Relaxed structures: ScMnSi

The amount of As in ScMnSi was varied, by putting it in place of one Si atom (next to 3 Mn and 6 Sc) in cells of 27 and 18 atoms. In each cell the atoms and the lattice relaxed.

ScMnSi (P-62m), spin-polarized, relaxed in PBEsol (VASP):
{"group": "P-62m", "cell": {"a": 6.46, "c": 3.761}, "sites": [["Mn", "3g", 0, 0.2303, 0.5], ["Sc", "3f", 0, 0.5837, 0], ["Si", "1a", 0, 0, 0], ["Si", "2d", "1/3", "2/3", 0.5]]}

As substituting for Si (next to 3 Mn and 6 Sc) in ScMnSi (P-62m), 11.1% As, spin-polarized, relaxed in PBEsol (VASP):
{"group": "R3", "cell": {"a": 11.175, "c": 11.333}, "sites": [["As", "3a", 0, 0, 0.4998], ["Mn", "9b", 0.1518, 0.4073, 0.1665], ["Mn", "9b", 0.1534, 0.4103, 0.834], ["Mn", "9b", 0.1538, 0.4105, 0.4994], ["Sc", "9b", 0.0553, 0.8611, 0.0002], ["Sc", "9b", 0.0561, 0.8608, 0.6673], ["Sc", "9b", 0.057, 0.8611, 0.3325], ["Si", "3a", 0, 0, 0.1672], ["Si", "3a", 0, 0, 0.8332], ["Si", "9b", 0, 0.6667, 0.8334], ["Si", "9b", 0.0013, 0.3339, 0.6666]]}

As substituting for Si (next to 3 Mn and 6 Sc) in ScMnSi (P-62m), 16.7% As, spin-polarized, relaxed in PBEsol (VASP):
{"group": "P-6", "cell": {"a": 6.449, "c": 7.566}, "sites": [["As", "1e", "2/3", "1/3", 0], ["Mn", "3j", 0.0028, 0.2287, 0], ["Mn", "3k", 0.2314, 0.0002, 0.5], ["Sc", "6l", 0.0014, 0.585, 0.2516], ["Si", "1c", "1/3", "2/3", 0], ["Si", "1d", "1/3", "2/3", 0.5], ["Si", "1f", "2/3", "1/3", 0.5], ["Si", "2g", 0, 0, 0.2519]]}
